Relaxed structures: Sn2S3

Shear strain was applied to Sn2S3 between [010] and [001]. The strain is the decrease of the right angle between them, in hundredths of a radian. Only the atoms relaxed in the strained cells.

Sn2S3 (Pnma), relaxed in rev-vdW-DF2 (Quantum ESPRESSO):
{"group": "Pnma", "cell": {"a": 8.864, "b": 3.813, "c": 13.985}, "sites": [["S", "4c", 0.0183, 0.25, 0.8917], ["S", "4c", 0.1578, 0.25, 0.493], ["S", "4c", 0.2085, 0.75, 0.7141], ["Sn", "4c", 0.0079, 0.25, 0.6689], ["Sn", "4c", 0.1669, 0.25, 0.0518]]}

Sn2S3 (Pnma), +0.75% shear strain between [010] and [001], relaxed in rev-vdW-DF2 (Quantum ESPRESSO):
{"group": "P2_1/c", "cell": {"a": 3.812, "b": 8.865, "c": 14.468, "beta": 104.85}, "sites": [["S", "4e", 0.1437, 0.0183, 0.8917], ["S", "4e", 0.2564, 0.6578, 0.007], ["S", "4e", 0.4606, 0.2085, 0.7141], ["Sn", "4e", 0.0832, 0.508, 0.8311], ["Sn", "4e", 0.3009, 0.1669, 0.0518]]}

Sn2S3 (Pnma), +1.5% shear strain between [010] and [001], relaxed in rev-vdW-DF2 (Quantum ESPRESSO):
{"group": "P2_1/c", "cell": {"a": 3.813, "b": 8.865, "c": 14.441, "beta": 104.45}, "sites": [["S", "4e", 0.1457, 0.0183, 0.8917], ["S", "4e", 0.256, 0.6578, 0.007], ["S", "4e", 0.4571, 0.2086, 0.714], ["Sn", "4e", 0.0854, 0.508, 0.8311], ["Sn", "4e", 0.2999, 0.1669, 0.0518]]}

Sn2S3 (Pnma), +2.25% shear strain between [010] and [001], relaxed in rev-vdW-DF2 (Quantum ESPRESSO):
{"group": "P2_1/c", "cell": {"a": 3.813, "b": 8.865, "c": 14.414, "beta": 104.05}, "sites": [["S", "4e", 0.1477, 0.0183, 0.8917], ["S", "4e", 0.2555, 0.6578, 0.007], ["S", "4e", 0.4536, 0.2086, 0.714], ["Sn", "4e", 0.0876, 0.508, 0.8311], ["Sn", "4e", 0.2989, 0.1669, 0.0517]]}
